Cubic MgSc2Zn from first principles

The starting structure is a calculated one from the Alexandria database (agm002161239).

We optimised the atoms and lattice with plane-wave r2SCAN in VASP, keeping the symmetry. For comparison we relaxed it with PBEsol (VASP), the machine-learned potential PET-OMAD-S and BEEF-vdW (VASP).

Computing times, on virtual CPUs of a shared Intel Xeon server
Method | k-points | One run
r2SCAN (VASP) | 10×10×10 | not given
r2SCAN (GPAW) | 10×10×10 | 54 s on 8 CPUs
PBEsol (VASP) | 10×10×10 | not given
BEEF-vdW (VASP) | 10×10×10 | not given
PET-OMAD-S | n/a | under 1 s on 1 CPU
One run is the wall time to compute the 4-atom cell from scratch, at fixed geometry with those k-points, plus any analysis of its bands, orbitals and charges, which differs between methods.

The Fermi velocity is from interpolated bands, which at times puts it 10 to 20% too low. BEEF-vdW is a GGA with nonlocal correlation for dispersion forces, fitted with surface chemistry in mind. The density of states is a broadened average over interpolated bands, and can be 20% or more from the value at the Fermi level itself.

data_MgSc2Zn
_symmetry_space_group_name_H-M 'Fm-3m'
_symmetry_Int_Tables_number 225
_cell_length_a 6.904
_cell_length_b 6.904
_cell_length_c 6.904
_cell_angle_alpha 90
_cell_angle_beta 90
_cell_angle_gamma 90
loop_
_atom_site_label
_atom_site_fract_x
_atom_site_fract_y
_atom_site_fract_z
Mg1 0 0 0
Sc1 0.25 0.25 0.25
Zn1 0 0 0.5

At 0 K, PBEsol finds no imaginary vibration at the zone centre.

Formation energy (eV/atom): r2SCAN gives −0.198, PBEsol gives −0.168, PET-OMAD-S gives −0.175, BEEF-vdW gives −0.168
Volume per atom (Å³): r2SCAN gives 20.56, PBEsol gives 19.97, PET-OMAD-S gives 19.97, BEEF-vdW gives 20.86
Bulk modulus (GPa): PBEsol gives 65, PET-OMAD-S gives 60
Density of states at E_F (states/eV per atom): r2SCAN gives 0.91, PBEsol gives 1.04, BEEF-vdW gives 1.09
Shear modulus (GPa): PBEsol gives 38, PET-OMAD-S gives 31
Debye temperature from elasticity (K): PBEsol gives 389, PET-OMAD-S gives 354
Highest phonon at Γ (cm⁻¹): PBEsol gives 279, PET-OMAD-S gives 277
Mean Fermi velocity (10⁵ m/s): r2SCAN gives 2.7, PBEsol gives 2.5, BEEF-vdW gives 2.5

It has no band gap in r2SCAN, and the states at the Fermi level are mainly Sc d.